Crystal record: In5GaAl2As8 (Amm2)

This crystal was built from In3AlAs4 (I-42m; itself made from InAs by substitution) by replacing 16.7% of the In by Ga in an ordered pattern.

How was it computed?
HSE06: hybrid DFT (our DFT code), gave the structure
r2SCAN: meta-GGA DFT (our DFT code), relaxed for itself
PET-OMat-S: machine-learned potential, relaxed for itself

Computing times, on virtual CPUs of a shared AMD EPYC server
Method | k-points | One run
HSE06 (our DFT code) | 4×4×3 | 2.7 min on 6 CPUs
r2SCAN (our DFT code) | 4×4×3 | 2.1 min on 1 CPU
r2SCAN+rVV10 (our DFT code) | 4×4×3 | 45 s on 2 CPUs
DD-PBE0 (VASP) | 2×2×2 | not given
PET-OMat-S | n/a | under 1 s on 1 CPU
One run is the wall time to compute the 16-atom cell from scratch, at fixed geometry with those k-points, plus any analysis of its bands, orbitals and charges, which differs between methods. One run of DD-PBE0 (VASP) leaves out the run for its permittivity.

What does the calculation predict?
Property | HSE06 | r2SCAN | PET-OMat-S
Band gap (eV) | 0.95 | 0.67 | n/a
Formation energy (eV/atom) | −0.425 | −0.445 | −0.294
Volume per atom (Å³) | 26.26 | 26.22 | 27.24
Bulk modulus (GPa) | n/a | n/a | 54

In HSE06 the gap is direct in this ordered cell. LDA in the program VASP disagrees on the band gap, giving 0.03 eV. PBEsol in our DFT code disagrees on the band gap, giving 0.17 eV. The tight-binding model GFN1-xTB has no result, as it failed a test of convergence.

What is known of its stability?
At 0 K, PET-OMat-S finds no imaginary vibration at the zone centre. Its HSE06 energy of mixing from In3AlAs4 and Ga3AlAs4 in the I-42m structure is +11 meV/atom.

Where are the atoms?
The crystal is orthorhombic (Amm2). Its primitive cell in extended XYZ format, in Å:
16
Lattice="-2.9698 2.9698 5.9497 2.9698 -2.9698 5.9497 5.9436 5.9436 0" pbc="T T T"
Al 0 0 11.891
Al 2.972 2.972 5.96
As -1.495 1.495 7.294
As 4.388 1.555 7.402
As 1.49 1.49 4.581
As 4.532 4.532 10.473
As 1.495 -1.495 7.294
As 1.555 4.388 7.402
As 1.412 1.412 10.473
As 4.454 4.454 4.581
Ga 0 0 5.943
In 2.972 2.972 0.004
In 2.942 -0.021 2.974
In 3.001 5.965 2.974
In -0.021 2.942 2.974
In 5.965 3.001 2.974